Relaxed structures: PbZrF6

In PbZrF6, every Pb atom was replaced by Ge or Cd. Each began in the structure of PbZrF6, and the atoms and the lattice relaxed within its symmetry.

PbZrF6 (Cmme), relaxed in r2SCAN (VASP):
{"group": "Cmme", "cell": {"a": 7.537, "b": 11.239, "c": 5.319}, "sites": [["F", "8m", 0, 0.0694, 0.837], ["F", "16o", 0.1871, 0.1285, 0.2561], ["Pb", "4g", 0, 0.25, 0.534], ["Zr", "4a", 0.25, 0, 0]]}

PbZrF6 (Cmme), relaxed in PBEsol (VASP):
{"group": "Cmme", "cell": {"a": 7.518, "b": 11.114, "c": 5.355}, "sites": [["F", "8m", 0, 0.0722, 0.8427], ["F", "16o", 0.1877, 0.1278, 0.2577], ["Pb", "4g", 0, 0.25, 0.5315], ["Zr", "4a", 0.25, 0, 0]]}

GeZrF6 (Cmme), unstable to distortion according to a learned potential, relaxed in PBEsol (VASP):
{"group": "Cmme", "cell": {"a": 7.258, "b": 10.946, "c": 5.397}, "sites": [["F", "8m", 0, 0.072, 0.838], ["F", "16o", 0.1782, 0.1332, 0.2534], ["Ge", "4g", 0, 0.25, 0.4363], ["Zr", "4a", 0.25, 0, 0]]}

CdZrF6 (Cmme), unstable to distortion according to a learned potential, relaxed in PBEsol (VASP):
{"group": "Cmme", "cell": {"a": 7.523, "b": 10.41, "c": 5.116}, "sites": [["Cd", "4g", 0, 0.25, 0.5324], ["F", "8m", 0, 0.0877, 0.8391], ["F", "16o", 0.1796, 0.1283, 0.2734], ["Zr", "4a", 0.25, 0, 0]]}

CdZrF6 (Cmme), held on the lattice of PbZrF6, relaxed in r2SCAN (VASP):
{"group": "Cmme", "cell": {"a": 7.536, "b": 11.243, "c": 5.316}, "sites": [["Cd", "4g", 0, 0.25, 0.4872], ["F", "8m", 0, 0.0774, 0.8384], ["F", "16o", 0.1829, 0.1272, 0.2628], ["Zr", "4a", 0.25, 0, 0]]}

CdZrF6 (Cmme), held on the lattice of PbZrF6, relaxed in PBEsol (VASP):
{"group": "Cmme", "cell": {"a": 7.518, "b": 11.114, "c": 5.355}, "sites": [["Cd", "4g", 0, 0.25, 0.4812], ["F", "8m", 0, 0.0785, 0.8424], ["F", "16o", 0.1838, 0.1267, 0.2633], ["Zr", "4a", 0.25, 0, 0]]}
